Relaxed structures: RuNiAl2

A uniaxial stress strained RuNiAl2 along [100]. Positive strain is tensile. The atoms and the rest of the lattice relaxed, so that the only stress is the imposed one.

RuNiAl2 (P4/mmm), -0.5% uniaxial strain along [100], relaxed in PBEsol:
{"group": "Pmmm", "cell": {"a": 2.956, "b": 2.977, "c": 5.682}, "sites": [["Al", "2q", 0, 0, 0.2508], ["Ni", "1h", 0.5, 0.5, 0.5], ["Ru", "1f", 0.5, 0.5, 0]]}

RuNiAl2 (P4/mmm), -1% uniaxial strain along [100], relaxed in PBEsol:
{"group": "Pmmm", "cell": {"a": 2.941, "b": 2.982, "c": 5.688}, "sites": [["Al", "2q", 0, 0, 0.251], ["Ni", "1h", 0.5, 0.5, 0.5], ["Ru", "1f", 0.5, 0.5, 0]]}

RuNiAl2 (P4/mmm), -1.5% uniaxial strain along [100], relaxed in PBEsol:
{"group": "Pmmm", "cell": {"a": 2.926, "b": 2.988, "c": 5.695}, "sites": [["Al", "2q", 0, 0, 0.2511], ["Ni", "1h", 0.5, 0.5, 0.5], ["Ru", "1f", 0.5, 0.5, 0]]}

RuNiAl2 (P4/mmm), -1.5% uniaxial strain along [100], other dimensions held, relaxed in PBEsol:
{"group": "Pmmm", "cell": {"a": 2.926, "b": 2.971, "c": 5.675}, "sites": [["Al", "2q", 0, 0, 0.2515], ["Ni", "1h", 0.5, 0.5, 0.5], ["Ru", "1f", 0.5, 0.5, 0]]}
